Relaxed structures: Sr2HfSnO6

Hydrostatic pressure was applied to Sr2HfSnO6. The atoms and the lattice relaxed at each pressure.

Sr2HfSnO6 (P4/mmm), unstable to distortion according to a learned potential, relaxed in LDA (VASP):
{"group": "P4/mmm", "cell": {"a": 5.709, "c": 4.061}, "sites": [["Hf", "1a", 0, 0, 0], ["O", "1b", 0, 0, 0.5], ["O", "1d", 0.5, 0.5, 0.5], ["O", "4j", 0.2504, 0.2504, 0], ["Sn", "1c", 0.5, 0.5, 0], ["Sr", "2e", 0, 0.5, 0.5]]}

Sr2HfSnO6 (P4/mmm), at 3 GPa, relaxed in LDA (VASP):
{"group": "P4/mmm", "cell": {"a": 5.679, "c": 4.039}, "sites": [["Hf", "1a", 0, 0, 0], ["O", "1b", 0, 0, 0.5], ["O", "1d", 0.5, 0.5, 0.5], ["O", "4j", 0.2505, 0.2505, 0], ["Sn", "1c", 0.5, 0.5, 0], ["Sr", "2e", 0, 0.5, 0.5]]}

Sr2HfSnO6 (P4/mmm), at 6 GPa, relaxed in LDA (VASP):
{"group": "P4/mmm", "cell": {"a": 5.651, "c": 4.019}, "sites": [["Hf", "1a", 0, 0, 0], ["O", "1b", 0, 0, 0.5], ["O", "1d", 0.5, 0.5, 0.5], ["O", "4j", 0.2506, 0.2506, 0], ["Sn", "1c", 0.5, 0.5, 0], ["Sr", "2e", 0, 0.5, 0.5]]}

Sr2HfSnO6 (P4/mmm), at 9 GPa, relaxed in LDA (VASP):
{"group": "P4/mmm", "cell": {"a": 5.625, "c": 4.0}, "sites": [["Hf", "1a", 0, 0, 0], ["O", "1b", 0, 0, 0.5], ["O", "1d", 0.5, 0.5, 0.5], ["O", "4j", 0.2506, 0.2506, 0], ["Sn", "1c", 0.5, 0.5, 0], ["Sr", "2e", 0, 0.5, 0.5]]}

Sr2HfSnO6 (P4/mmm), at 12 GPa, relaxed in LDA (VASP):
{"group": "P4/mmm", "cell": {"a": 5.601, "c": 3.982}, "sites": [["Hf", "1a", 0, 0, 0], ["O", "1b", 0, 0, 0.5], ["O", "1d", 0.5, 0.5, 0.5], ["O", "4j", 0.2507, 0.2507, 0], ["Sn", "1c", 0.5, 0.5, 0], ["Sr", "2e", 0, 0.5, 0.5]]}
